Relaxed structures: Zn5S3Se2

In Zn5S3Se2, a fraction x of the S atoms was replaced by Te. Every composition used one cell of 10 atoms with 3 of these sites, and the atoms and the lattice relaxed.

Zn5S3Se2 (C2), relaxed in PBEsol (our DFT code):
{"group": "C2", "cell": {"a": 12.215, "b": 5.466, "c": 8.639, "beta": 134.97}, "sites": [["S", "2b", 0, 0.25, 0.5], ["S", "4c", 0.103, 0.7502, 0.3048], ["Se", "4c", 0.2002, 0.25, 0.1025], ["Zn", "2a", 0, 0.9784, 0], ["Zn", "4c", 0.0903, 0.5004, 0.7878], ["Zn", "4c", 0.1964, 0.0102, 0.5905]]}

Zn5S3Se2 (C2), relaxed in optPBE-vdW (VASP):
{"group": "C2", "cell": {"a": 12.481, "b": 5.584, "c": 8.827, "beta": 134.97}, "sites": [["S", "2b", 0, 0.2501, 0.5], ["S", "4c", 0.103, 0.7502, 0.3048], ["Se", "4c", 0.2003, 0.25, 0.1025], ["Zn", "2a", 0, 0.9786, 0], ["Zn", "4c", 0.0904, 0.5004, 0.7879], ["Zn", "4c", 0.1965, 0.0101, 0.5908]]}

Zn5S3Se2 (C2), relaxed in r2SCAN+D4 (our DFT code):
{"group": "C2", "cell": {"a": 12.243, "b": 5.478, "c": 8.659, "beta": 134.98}, "sites": [["S", "2b", 0, 0.2501, 0.5], ["S", "4c", 0.1029, 0.7502, 0.3047], ["Se", "4c", 0.2003, 0.25, 0.1025], ["Zn", "2a", 0, 0.9789, 0], ["Zn", "4c", 0.0905, 0.5003, 0.788], ["Zn", "4c", 0.1964, 0.01, 0.5907]]}

Zn5TeS2Se2 (P1), relaxed in optPBE-vdW (VASP):
10
Lattice="6.4032 -2.8663 -0.0017 6.4039 2.8679 -0.0005 -6.4047 0.0005 6.412" pbc="T T T"
Se 4.463 1.436 0.617
Zn 9.067 0.155 1.327
Te 7.042 -1.433 1.946
Zn 4.999 0.078 2.66
S 3.229 -1.427 3.255
Zn 1.297 -0.2 3.925
S -0.68 -1.435 4.483
Zn -2.519 -0.002 5.056
Se 1.951 1.427 5.722
Zn 6.364 -0.022 6.263

Zn5TeS2Se2 (P1), relaxed in r2SCAN+D4 (our DFT code):
10
Lattice="6.2787 -2.8095 -0.001 6.2794 2.8109 -0.0001 -6.2796 0.0003 6.2855" pbc="T T T"
Se 4.376 1.408 0.604
Zn 8.896 0.154 1.301
Te 6.905 -1.405 1.908
Zn 4.897 0.081 2.607
S 3.167 -1.398 3.192
Zn 1.271 -0.198 3.853
S -0.668 -1.407 4.397
Zn -2.47 -0.001 4.957
Se 1.916 1.398 5.61
Zn 6.242 -0.027 6.136
